Relaxed structures: SrPd2BiP

In SrPd2BiP, every Pd atom was replaced by Ni, Ag or Pt. Each began in the structure of SrPd2BiP, and the atoms and the lattice relaxed within its symmetry.

SrNi2BiP (I4mm), relaxed in PBEsol (VASP):
{"group": "I4mm", "cell": {"a": 3.975, "c": 12.395}, "sites": [["Bi", "2a", 0, 0, 0.6348], ["Ni", "4b", 0, 0.5, 0.2722], ["P", "2a", 0, 0, 0.3497], ["Sr", "2a", 0, 0, 0.9712]]}

SrAg2BiP (I4mm), relaxed in PBEsol (VASP):
{"group": "I4mm", "cell": {"a": 4.215, "c": 13.132}, "sites": [["Ag", "4b", 0, 0.5, 0.2317], ["Bi", "2a", 0, 0, 0.388], ["P", "2a", 0, 0, 0.6184], ["Sr", "2a", 0, 0, 0.0303]]}

SrPt2BiP (I4mm), unstable to distortion according to a learned potential, relaxed in PBEsol (VASP):
{"group": "I4mm", "cell": {"a": 4.5, "c": 10.685}, "sites": [["Bi", "2a", 0, 0, 0.6163], ["P", "2a", 0, 0, 0.3474], ["Pt", "4b", 0, 0.5, 0.2713], ["Sr", "2a", 0, 0, 0.9938]]}

SrAg2BiP (I4mm), held on the lattice of SrPd2BiP, relaxed in r2SCAN (VASP):
{"group": "I4mm", "cell": {"a": 4.465, "c": 10.997}, "sites": [["Ag", "4b", 0, 0.5, 0.267], ["Bi", "2a", 0, 0, 0.6037], ["P", "2a", 0, 0, 0.3646], ["Sr", "2a", 0, 0, 0.9978]]}

SrAg2BiP (I4mm), held on the lattice of SrPd2BiP, relaxed in PBEsol (VASP):
{"group": "I4mm", "cell": {"a": 4.43, "c": 10.834}, "sites": [["Ag", "4b", 0, 0.5, 0.267], ["Bi", "2a", 0, 0, 0.6045], ["P", "2a", 0, 0, 0.3631], ["Sr", "2a", 0, 0, 0.9983]]}
